Relaxed structures: TiCuGeSi

Films of TiCuGeSi with (100) faces were cut to different thicknesses. Each has the bulk's composition, and bare surfaces. Indices refer to the conventional cell of the ordered crystal (P4/nmm). The in-plane lattice was held at the bulk's, and all atoms relaxed.

TiCuGeSi (P4/nmm), relaxed in r2SCAN+rVV10:
{"group": "P4/nmm", "origin": 2, "cell": {"a": 3.599, "c": 8.685}, "sites": [["Cu", "2a", 0.25, 0.75, 0], ["Ge", "2c", 0.25, 0.25, 0.1923], ["Si", "2b", 0.25, 0.75, 0.5], ["Ti", "2c", 0.25, 0.25, 0.7271]]}

The (100) surface of TiCuGeSi (P4/nmm), 3.6 Å film, relaxed in r2SCAN:
8
Lattice="3.6062 0 0 0 8.7225 0 0 0 14.7973" pbc="T T F"
Ge 0 0.207 6.178
Cu 1.803 7.359 6.302
Ti 1.803 2.088 6.775
Si 1.803 5.039 7.14
Si 0 3.684 7.657
Ti 0 6.634 8.023
Cu 0 1.364 8.495
Ge 1.803 8.515 8.619

The (100) surface of TiCuGeSi (P4/nmm), 3.6 Å film, relaxed in PBEsol:
8
Lattice="3.5949 0 0 0 8.6114 0 0 0 14.7973" pbc="T T F"
Ge 0 0.215 6.184
Cu 1.797 7.27 6.298
Ti 1.797 2.073 6.779
Si 1.797 4.969 7.094
Si 0 3.643 7.703
Ti 0 6.539 8.018
Cu 0 1.341 8.5
Ge 1.797 8.396 8.614

The (100) surface of TiCuGeSi (P4/nmm), 3.6 Å film, relaxed in r2SCAN+rVV10:
8
Lattice="3.5984 0 0 0 8.6885 0 0 0 14.7973" pbc="T T F"
Ge 0 0.21 6.177
Cu 1.799 7.333 6.303
Ti 1.799 2.083 6.773
Si 1.799 5.016 7.118
Si 0 3.673 7.679
Ti 0 6.606 8.024
Cu 0 1.356 8.494
Ge 1.799 8.478 8.62

The (100) surface of TiCuGeSi (P4/nmm), 5.4 Å film, relaxed in r2SCAN:
12
Lattice="3.6062 0 0 0 8.7225 0 0 0 16.5946" pbc="T T F"
Ge 0 1.522 6.472
Cu 1.803 8.662 6.48
Si 1.803 4.54 6.579
Ti 0 6.415 6.559
Ti 1.803 2.5 8.297
Si 0 4.421 8.297
Ge 1.803 6.891 8.297
Cu 0 8.65 8.297
Si 1.803 4.54 10.015
Ti 0 6.415 10.036
Ge 0 1.522 10.123
Cu 1.803 8.662 10.114

The (100) surface of TiCuGeSi (P4/nmm), 5.4 Å film, relaxed in PBEsol:
12
Lattice="3.5949 0 0 0 8.6114 0 0 0 16.5946" pbc="T T F"
Ge 0 1.568 6.465
Cu 1.797 8.57 6.493
Si 1.797 4.431 6.575
Ti 0 6.329 6.572
Ti 1.797 2.42 8.297
Si 0 4.335 8.297
Ge 1.797 6.799 8.297
Cu 0 8.569 8.297
Si 1.797 4.431 10.019
Ti 0 6.329 10.023
Ge 0 1.568 10.129
Cu 1.797 8.57 10.101

The (100) surface of TiCuGeSi (P4/nmm), 5.4 Å film, relaxed in r2SCAN+rVV10:
12
Lattice="3.5984 0 0 0 8.6885 0 0 0 16.5946" pbc="T T F"
Ge 0 1.525 6.464
Cu 1.799 8.63 6.484
Si 1.799 4.511 6.577
Ti 0 6.393 6.559
Ti 1.799 2.477 8.297
Si 0 4.398 8.297
Ge 1.799 6.868 8.297
Cu 0 8.628 8.297
Si 1.799 4.511 10.018
Ti 0 6.393 10.035
Ge 0 1.525 10.13
Cu 1.799 8.63 10.11

The (100) surface of TiCuGeSi (P4/nmm), 7.2 Å film, relaxed in r2SCAN:
16
Lattice="3.6062 0 0 0 8.7225 0 0 0 18.3919" pbc="T T F"
Ge 0 1.849 6.245
Cu 1.803 0.172 6.486
Si 1.803 4.204 6.589
Ti 0 6.198 6.61
Ge 1.803 7.097 8.141
Cu 0 0.118 8.24
Si 0 4.285 8.283
Ti 1.803 2.32 8.453
Ti 0 6.402 9.939
Si 1.803 4.437 10.109
Cu 1.803 8.604 10.151
Ge 0 1.625 10.251
Ti 1.803 2.525 11.782
Si 0 4.518 11.803
Cu 0 8.551 11.906
Ge 1.803 6.874 12.147

The (100) surface of TiCuGeSi (P4/nmm), 7.2 Å film, relaxed in PBEsol:
16
Lattice="3.5949 0 0 0 8.6114 0 0 0 18.3919" pbc="T T F"
Ge 0 1.806 6.251
Cu 1.797 0.106 6.49
Si 1.797 4.19 6.579
Ti 0 6.177 6.604
Cu 0 0.086 8.243
Ge 1.797 6.952 8.194
Si 0 4.244 8.282
Ti 1.797 2.282 8.416
Ti 0 6.33 9.976
Si 1.797 4.367 10.11
Cu 1.797 8.525 10.149
Ge 0 1.66 10.198
Ti 1.797 2.434 11.788
Si 0 4.421 11.813
Cu 0 8.505 11.902
Ge 1.797 6.805 12.141

The (100) surface of TiCuGeSi (P4/nmm), 7.2 Å film, relaxed in r2SCAN+rVV10:
16
Lattice="3.5984 0 0 0 8.6885 0 0 0 18.3919" pbc="T T F"
Ge 0 1.819 6.248
Cu 1.799 0.144 6.489
Si 1.799 4.203 6.583
Ti 0 6.199 6.608
Cu 0 0.109 8.244
Ge 1.799 7.058 8.163
Si 0 4.276 8.281
Ti 1.799 2.31 8.435
Ti 0 6.379 9.957
Si 1.799 4.413 10.111
Cu 1.799 8.579 10.148
Ge 0 1.631 10.229
Ti 1.799 2.49 11.784
Si 0 4.485 11.809
Cu 0 8.545 11.902
Ge 1.799 6.869 12.144

The (100) surface of TiCuGeSi (P4/nmm), 9.0 Å film, relaxed in r2SCAN:
20
Lattice="3.6062 0 0 0 8.7225 0 0 0 20.1892" pbc="T T F"
Ge 0 1.601 6.241
Cu 1.803 0.013 6.49
Si 1.803 4.386 6.587
Ti 0 6.332 6.632
Cu 0 0.058 8.255
Ti 1.803 2.38 8.303
Si 0 4.344 8.273
Ge 1.803 7.043 8.263
Ge 0 1.692 10.095
Si 1.803 4.38 10.095
Ti 0 6.373 10.095
Cu 1.803 8.704 10.095
Cu 0 0.058 11.935
Ti 1.803 2.38 11.886
Si 0 4.344 11.916
Ge 1.803 7.043 11.926
Si 1.803 4.386 13.603
Ti 0 6.332 13.557
Cu 1.803 0.013 13.699
Ge 0 1.601 13.948

The (100) surface of TiCuGeSi (P4/nmm), 9.0 Å film, relaxed in PBEsol:
20
Lattice="3.5949 0 0 0 8.6114 0 0 0 20.1892" pbc="T T F"
Ge 0 1.71 6.258
Cu 1.797 0.047 6.488
Si 1.797 4.268 6.575
Ti 0 6.235 6.626
Cu 0 0.053 8.23
Ti 1.797 2.316 8.345
Si 0 4.272 8.284
Ge 1.797 6.932 8.255
Ge 0 1.661 10.095
Si 1.797 4.32 10.095
Ti 0 6.307 10.095
Cu 1.797 8.574 10.095
Ti 1.797 2.316 11.844
Si 0 4.272 11.905
Ge 1.797 6.932 11.934
Cu 0 0.053 11.96
Si 1.797 4.268 13.614
Ti 0 6.235 13.564
Cu 1.797 0.047 13.702
Ge 0 1.71 13.932

The (100) surface of TiCuGeSi (P4/nmm), 9.0 Å film, relaxed in r2SCAN+rVV10:
20
Lattice="3.5984 0 0 0 8.6885 0 0 0 20.1892" pbc="T T F"
Ge 0 1.612 6.25
Cu 1.799 0.016 6.495
Si 1.799 4.358 6.583
Ti 0 6.31 6.629
Cu 0 0.057 8.257
Ti 1.799 2.363 8.311
Si 0 4.326 8.275
Ge 1.799 7.013 8.264
Ge 0 1.683 10.095
Si 1.799 4.362 10.095
Ti 0 6.353 10.095
Cu 1.799 8.667 10.095
Cu 0 0.057 11.933
Ti 1.799 2.363 11.879
Si 0 4.326 11.914
Ge 1.799 7.013 11.925
Si 1.799 4.358 13.607
Ti 0 6.31 13.561
Cu 1.799 0.016 13.694
Ge 0 1.612 13.94
